Relaxed structures: MgZrTa2O8

Biaxial strain was applied to MgZrTa2O8 in the (001) plane. Positive strain is tensile. Indices refer to the conventional cell of the ordered crystal (Cm). The atoms and the rest of the lattice relaxed, so that the only stress is the imposed one.

MgZrTa2O8 (Cm), +1% biaxial strain in the (001) plane, relaxed in PBE (GPAW):
{"group": "Cm", "cell": {"a": 16.076, "b": 3.776, "c": 5.223, "beta": 92.39}, "sites": [["Mg", "2a", 0.2864, 0.5, 0.8967], ["O", "2a", 0.0069, 0.5, 0.4753], ["O", "2a", 0.1104, 0, 0.6883], ["O", "2a", 0.1641, 0.5, 0.09], ["O", "2a", 0.21, 0.5, 0.5702], ["O", "2a", 0.2865, 0, 0.057], ["O", "2a", 0.3317, 0, 0.5383], ["O", "2a", 0.3935, 0.5, 0.1635], ["O", "2a", 0.4926, 0, 0.9695], ["Ta", "2a", 0.0885, 0.5, 0.7854], ["Ta", "2a", 0.4129, 0, 0.2581], ["Zr", "2a", 0.2165, 0, 0.3745]]}

MgZrTa2O8 (Cm), +2% biaxial strain in the (001) plane, relaxed in PBE (GPAW):
{"group": "Cm", "cell": {"a": 16.235, "b": 3.813, "c": 5.194, "beta": 92.33}, "sites": [["Mg", "2a", 0.2147, 0, 0.0995], ["O", "2a", 0.0059, 0.5, 0.0284], ["O", "2a", 0.1067, 0, 0.8359], ["O", "2a", 0.1683, 0.5, 0.4622], ["O", "2a", 0.2136, 0.5, 0.9433], ["O", "2a", 0.2897, 0, 0.4303], ["O", "2a", 0.3357, 0, 0.9134], ["O", "2a", 0.3899, 0.5, 0.3137], ["O", "2a", 0.4948, 0, 0.5233], ["Ta", "2a", 0.0872, 0.5, 0.7441], ["Ta", "2a", 0.4113, 0, 0.2168], ["Zr", "2a", 0.2823, 0.5, 0.6224]]}

MgZrTa2O8 (Cm), +3% biaxial strain in the (001) plane, relaxed in PBE (GPAW):
{"group": "Cm", "cell": {"a": 16.395, "b": 3.851, "c": 5.166, "beta": 92.24}, "sites": [["Mg", "2a", 0.2157, 0, 0.0954], ["O", "2a", 0.0049, 0.5, 0.0281], ["O", "2a", 0.1068, 0, 0.8352], ["O", "2a", 0.168, 0.5, 0.4622], ["O", "2a", 0.214, 0.5, 0.943], ["O", "2a", 0.289, 0, 0.4306], ["O", "2a", 0.3359, 0, 0.9167], ["O", "2a", 0.3901, 0.5, 0.3156], ["O", "2a", 0.4961, 0, 0.5235], ["Ta", "2a", 0.0872, 0.5, 0.7459], ["Ta", "2a", 0.4112, 0, 0.2186], ["Zr", "2a", 0.2811, 0.5, 0.6183]]}

MgZrTa2O8 (Cm), +3% biaxial strain in the (001) plane, other dimensions held, relaxed in PBE (GPAW):
{"group": "Cm", "cell": {"a": 16.395, "b": 3.851, "c": 5.251, "beta": 92.49}, "sites": [["Mg", "2a", 0.2825, 0.5, 0.908], ["O", "2a", 0.0039, 0.5, 0.477], ["O", "2a", 0.1096, 0, 0.6875], ["O", "2a", 0.1643, 0.5, 0.079], ["O", "2a", 0.2107, 0.5, 0.5676], ["O", "2a", 0.2863, 0, 0.0591], ["O", "2a", 0.3324, 0, 0.5325], ["O", "2a", 0.3938, 0.5, 0.1659], ["O", "2a", 0.4952, 0, 0.9725], ["Ta", "2a", 0.0882, 0.5, 0.7826], ["Ta", "2a", 0.4135, 0, 0.2535], ["Zr", "2a", 0.2196, 0, 0.3817]]}
